Relaxed structures: HfO2

A uniaxial stress strained HfO2 along [100]. Positive strain is tensile. The atoms and the rest of the lattice relaxed, so that the only stress is the imposed one.

HfO2 (Pca21), +0.8% uniaxial strain along [100], relaxed in PBEsol:
{"group": "Pca2_1", "cell": {"a": 5.27, "b": 5.005, "c": 5.034}, "sites": [["Hf", "4a", 0.0333, 0.2676, 0.2421], ["O", "4a", 0.1323, 0.0713, 0.8796], ["O", "4a", 0.2325, 0.5401, 0.4913]]}

HfO2 (Pca21), +1.6% uniaxial strain along [100], relaxed in PBEsol:
{"group": "Pca2_1", "cell": {"a": 5.312, "b": 4.993, "c": 5.027}, "sites": [["Hf", "4a", 0.0338, 0.2677, 0.2417], ["O", "4a", 0.1325, 0.0708, 0.8795], ["O", "4a", 0.2309, 0.5398, 0.4918]]}

HfO2 (Pca21), +2.4% uniaxial strain along [100], relaxed in PBEsol:
{"group": "Pca2_1", "cell": {"a": 5.353, "b": 4.981, "c": 5.02}, "sites": [["Hf", "4a", 0.0343, 0.2676, 0.2412], ["O", "4a", 0.1328, 0.0701, 0.8794], ["O", "4a", 0.2289, 0.5392, 0.4924]]}

HfO2 (Pca21), +2.4% uniaxial strain along [100], other dimensions held, relaxed in PBEsol:
{"group": "Pca2_1", "cell": {"a": 5.353, "b": 5.017, "c": 5.042}, "sites": [["Hf", "4a", 0.0338, 0.2667, 0.2397], ["O", "4a", 0.1344, 0.0674, 0.8822], ["O", "4a", 0.2264, 0.5366, 0.4911]]}
